Relaxed structures: Ag

In pure Ag, one Ag atom in 36 (site 1 of 2) was replaced by Si, Nb or Hf. All runs used one cell of 36 atoms, in which the atoms and the lattice relaxed.

Si substituting for Ag (site 1 of 2) in Ag (P63/mmc), 1 in 36, relaxed in r2SCAN:
{"group": "P-3m1", "cell": {"a": 8.706, "c": 9.445}, "sites": [["Ag", "1b", 0, 0, 0.5], ["Ag", "2d", "1/3", "2/3", 0.4977], ["Ag", "2d", "1/3", "2/3", 0.9999], ["Ag", "6g", 0, 0.3319, 0], ["Ag", "6h", 0, 0.3325, 0.5], ["Ag", "6i", 0.11, 0.2201, 0.2472], ["Ag", "6i", 0.1106, 0.5553, 0.2496], ["Ag", "6i", 0.223, 0.446, 0.7479], ["Si", "1a", 0, 0, 0]]}

Si substituting for Ag (site 1 of 2) in Ag (P63/mmc), 1 in 36, relaxed in PBEsol:
{"group": "P-3m1", "cell": {"a": 8.591, "c": 9.343}, "sites": [["Ag", "1b", 0, 0, 0.5], ["Ag", "2d", "1/3", "2/3", 0.4979], ["Ag", "2d", "1/3", "2/3", 0.9996], ["Ag", "6g", 0, 0.3312, 0], ["Ag", "6h", 0, 0.3327, 0.5], ["Ag", "6i", 0.11, 0.2201, 0.2475], ["Ag", "6i", 0.1107, 0.5554, 0.2492], ["Ag", "6i", 0.2228, 0.4456, 0.7483], ["Si", "1a", 0, 0, 0]]}

Si substituting for Ag (site 1 of 2) in Ag (P63/mmc), 1 in 36, relaxed in HSE06:
{"group": "P-3m1", "cell": {"a": 8.777, "c": 9.51}, "sites": [["Ag", "1b", 0, 0, 0.5], ["Ag", "2d", "1/3", "2/3", 0.0001], ["Ag", "2d", "1/3", "2/3", 0.4978], ["Ag", "6g", 0, 0.3316, 0], ["Ag", "6h", 0, 0.3324, 0.5], ["Ag", "6i", 0.1098, 0.2197, 0.2467], ["Ag", "6i", 0.1105, 0.5553, 0.2496], ["Ag", "6i", 0.223, 0.4461, 0.7478], ["Si", "1a", 0, 0, 0]]}

Nb substituting for Ag (site 1 of 2) in Ag (P63/mmc), 1 in 36, relaxed in r2SCAN:
{"group": "P-3m1", "cell": {"a": 8.73, "c": 9.459}, "sites": [["Ag", "1b", 0, 0, 0.5], ["Ag", "2d", "1/3", "2/3", 0.4997], ["Ag", "2d", "1/3", "2/3", 0.9996], ["Ag", "6g", 0, 0.3319, 0], ["Ag", "6h", 0, 0.3341, 0.5], ["Ag", "6i", 0.1108, 0.2217, 0.2497], ["Ag", "6i", 0.1118, 0.5559, 0.2498], ["Ag", "6i", 0.2227, 0.4453, 0.7495], ["Nb", "1a", 0, 0, 0]]}

Nb substituting for Ag (site 1 of 2) in Ag (P63/mmc), 1 in 36, relaxed in PBEsol:
{"group": "P-3m1", "cell": {"a": 8.617, "c": 9.354}, "sites": [["Ag", "1b", 0, 0, 0.5], ["Ag", "2d", "1/3", "2/3", 0.4995], ["Ag", "2d", "1/3", "2/3", 0.9996], ["Ag", "6g", 0, 0.332, 0], ["Ag", "6h", 0, 0.3342, 0.5], ["Ag", "6i", 0.1109, 0.2218, 0.2499], ["Ag", "6i", 0.1116, 0.5558, 0.2495], ["Ag", "6i", 0.2226, 0.4452, 0.7494], ["Nb", "1a", 0, 0, 0]]}

Nb substituting for Ag (site 1 of 2) in Ag (P63/mmc), 1 in 36, relaxed in HSE06:
{"group": "P-3m1", "cell": {"a": 8.798, "c": 9.528}, "sites": [["Ag", "1b", 0, 0, 0.5], ["Ag", "2d", "1/3", "2/3", 0.4996], ["Ag", "2d", "1/3", "2/3", 0.9991], ["Ag", "6g", 0, 0.3308, 0], ["Ag", "6h", 0, 0.3342, 0.5], ["Ag", "6i", 0.1105, 0.221, 0.249], ["Ag", "6i", 0.1118, 0.5559, 0.2495], ["Ag", "6i", 0.2226, 0.4451, 0.7496], ["Nb", "1a", 0, 0, 0]]}

Hf substituting for Ag (site 1 of 2) in Ag (P63/mmc), 1 in 36, relaxed in r2SCAN:
{"group": "P-3m1", "cell": {"a": 8.736, "c": 9.477}, "sites": [["Ag", "1b", 0, 0, 0.5], ["Ag", "2d", "1/3", "2/3", 0.5004], ["Ag", "2d", "1/3", "2/3", 0], ["Ag", "6g", 0, 0.3334, 0], ["Ag", "6h", 0, 0.3341, 0.5], ["Ag", "6i", 0.1116, 0.2232, 0.2506], ["Ag", "6i", 0.1121, 0.5561, 0.2503], ["Ag", "6i", 0.2224, 0.4448, 0.7497], ["Hf", "1a", 0, 0, 0]]}

Hf substituting for Ag (site 1 of 2) in Ag (P63/mmc), 1 in 36, relaxed in PBEsol:
{"group": "P-3m1", "cell": {"a": 8.627, "c": 9.373}, "sites": [["Ag", "1b", 0, 0, 0.5], ["Ag", "2d", "1/3", "2/3", 0.5], ["Ag", "2d", "1/3", "2/3", 0.9997], ["Ag", "6g", 0, 0.3335, 0], ["Ag", "6h", 0, 0.3342, 0.5], ["Ag", "6i", 0.1117, 0.2233, 0.2509], ["Ag", "6i", 0.1119, 0.5559, 0.25], ["Ag", "6i", 0.2224, 0.4447, 0.7495], ["Hf", "1a", 0, 0, 0]]}

Hf substituting for Ag (site 1 of 2) in Ag (P63/mmc), 1 in 36, relaxed in HSE06:
{"group": "P-3m1", "cell": {"a": 8.808, "c": 9.552}, "sites": [["Ag", "1b", 0, 0, 0.5], ["Ag", "2d", "1/3", "2/3", 0.5005], ["Ag", "2d", "1/3", "2/3", 0.9999], ["Ag", "6g", 0, 0.3331, 0], ["Ag", "6h", 0, 0.3341, 0.5], ["Ag", "6i", 0.1116, 0.2231, 0.2503], ["Ag", "6i", 0.1122, 0.5561, 0.2503], ["Ag", "6i", 0.2222, 0.4445, 0.7499], ["Hf", "1a", 0, 0, 0]]}
